Relaxed structures: AuCuInSn3

One point defect at a time was put into AuCuInSn3: Cu vacancy (next to 2 In and 6 Sn); Au vacancy (next to 1 Au, 1 Cu and 6 Sn). The perfect cell has 36 atoms. Its lattice was held, and the atoms relaxed.

AuCuInSn3 (P3m1), relaxed in r2SCAN:
{"group": "P3m1", "cell": {"a": 4.391, "c": 16.821}, "sites": [["Au", "1a", 0, 0, 0.0099], ["Au", "1a", 0, 0, 0.8401], ["Cu", "1a", 0, 0, 0.1656], ["Cu", "1a", 0, 0, 0.4938], ["In", "1a", 0, 0, 0.3276], ["In", "1a", 0, 0, 0.6622], ["Sn", "1b", "1/3", "2/3", 0.2234], ["Sn", "1b", "1/3", "2/3", 0.5555], ["Sn", "1b", "1/3", "2/3", 0.9224], ["Sn", "1c", "2/3", "1/3", 0.0954], ["Sn", "1c", "2/3", "1/3", 0.4351], ["Sn", "1c", "2/3", "1/3", 0.7691]]}

AuCuInSn3 (P3m1), relaxed in PBEsol:
{"group": "P3m1", "cell": {"a": 4.367, "c": 16.666}, "sites": [["Au", "1a", 0, 0, 0.0096], ["Au", "1a", 0, 0, 0.8402], ["Cu", "1a", 0, 0, 0.1656], ["Cu", "1a", 0, 0, 0.494], ["In", "1a", 0, 0, 0.3278], ["In", "1a", 0, 0, 0.6621], ["Sn", "1b", "1/3", "2/3", 0.2237], ["Sn", "1b", "1/3", "2/3", 0.5563], ["Sn", "1b", "1/3", "2/3", 0.9234], ["Sn", "1c", "2/3", "1/3", 0.0941], ["Sn", "1c", "2/3", "1/3", 0.4345], ["Sn", "1c", "2/3", "1/3", 0.7686]]}

A neutral Cu vacancy (next to 2 In and 6 Sn) in AuCuInSn3 (P3m1), 36-atom cell, relaxed in r2SCAN:
{"group": "P31m", "cell": {"a": 7.605, "c": 16.821}, "sites": [["Au", "1a", 0, 0, 0.0097], ["Au", "1a", 0, 0, 0.8364], ["Au", "2b", "1/3", "2/3", 0.0104], ["Au", "2b", "1/3", "2/3", 0.8402], ["Cu", "1a", 0, 0, 0.1672], ["Cu", "2b", "1/3", "2/3", 0.1666], ["Cu", "2b", "1/3", "2/3", 0.4924], ["In", "1a", 0, 0, 0.332], ["In", "1a", 0, 0, 0.6556], ["In", "2b", "1/3", "2/3", 0.3294], ["In", "2b", "1/3", "2/3", 0.6601], ["Sn", "3c", 0, 0.326, 0.5528], ["Sn", "3c", 0, 0.3321, 0.9221], ["Sn", "3c", 0, 0.3331, 0.2245], ["Sn", "3c", 0, 0.6654, 0.7681], ["Sn", "3c", 0, 0.6663, 0.0958], ["Sn", "3c", 0, 0.6795, 0.4389]]}

A neutral Cu vacancy (next to 2 In and 6 Sn) in AuCuInSn3 (P3m1), 36-atom cell, relaxed in PBEsol:
{"group": "P31m", "cell": {"a": 7.563, "c": 16.666}, "sites": [["Au", "1a", 0, 0, 0.0095], ["Au", "1a", 0, 0, 0.837], ["Au", "2b", "1/3", "2/3", 0.01], ["Au", "2b", "1/3", "2/3", 0.8399], ["Cu", "1a", 0, 0, 0.1671], ["Cu", "2b", "1/3", "2/3", 0.1666], ["Cu", "2b", "1/3", "2/3", 0.4928], ["In", "1a", 0, 0, 0.3321], ["In", "1a", 0, 0, 0.6554], ["In", "2b", "1/3", "2/3", 0.3297], ["In", "2b", "1/3", "2/3", 0.6601], ["Sn", "3c", 0, 0.3267, 0.5539], ["Sn", "3c", 0, 0.3325, 0.923], ["Sn", "3c", 0, 0.333, 0.225], ["Sn", "3c", 0, 0.6661, 0.7673], ["Sn", "3c", 0, 0.6664, 0.0945], ["Sn", "3c", 0, 0.6795, 0.4382]]}

A neutral Au vacancy (next to 1 Au, 1 Cu and 6 Sn) in AuCuInSn3 (P3m1), 36-atom cell, relaxed in r2SCAN:
{"group": "P31m", "cell": {"a": 7.605, "c": 16.821}, "sites": [["Au", "1a", 0, 0, 0.8653], ["Au", "2b", "1/3", "2/3", 0.0085], ["Au", "2b", "1/3", "2/3", 0.8347], ["Cu", "1a", 0, 0, 0.1571], ["Cu", "1a", 0, 0, 0.4947], ["Cu", "2b", "1/3", "2/3", 0.1655], ["Cu", "2b", "1/3", "2/3", 0.4934], ["In", "1a", 0, 0, 0.325], ["In", "1a", 0, 0, 0.6626], ["In", "2b", "1/3", "2/3", 0.3268], ["In", "2b", "1/3", "2/3", 0.6632], ["Sn", "3c", 0, 0.334, 0.5553], ["Sn", "3c", 0, 0.3347, 0.2188], ["Sn", "3c", 0, 0.3411, 0.922], ["Sn", "3c", 0, 0.6678, 0.0947], ["Sn", "3c", 0, 0.668, 0.4349], ["Sn", "3c", 0, 0.6836, 0.775]]}

A neutral Au vacancy (next to 1 Au, 1 Cu and 6 Sn) in AuCuInSn3 (P3m1), 36-atom cell, relaxed in PBEsol:
{"group": "P31m", "cell": {"a": 7.563, "c": 16.666}, "sites": [["Au", "1a", 0, 0, 0.8655], ["Au", "2b", "1/3", "2/3", 0.0085], ["Au", "2b", "1/3", "2/3", 0.8358], ["Cu", "1a", 0, 0, 0.1561], ["Cu", "1a", 0, 0, 0.4943], ["Cu", "2b", "1/3", "2/3", 0.1652], ["Cu", "2b", "1/3", "2/3", 0.4936], ["In", "1a", 0, 0, 0.3246], ["In", "1a", 0, 0, 0.6624], ["In", "2b", "1/3", "2/3", 0.3268], ["In", "2b", "1/3", "2/3", 0.6637], ["Sn", "3c", 0, 0.3344, 0.5561], ["Sn", "3c", 0, 0.3344, 0.2189], ["Sn", "3c", 0, 0.3391, 0.9242], ["Sn", "3c", 0, 0.6678, 0.4341], ["Sn", "3c", 0, 0.6709, 0.0922], ["Sn", "3c", 0, 0.6841, 0.7747]]}
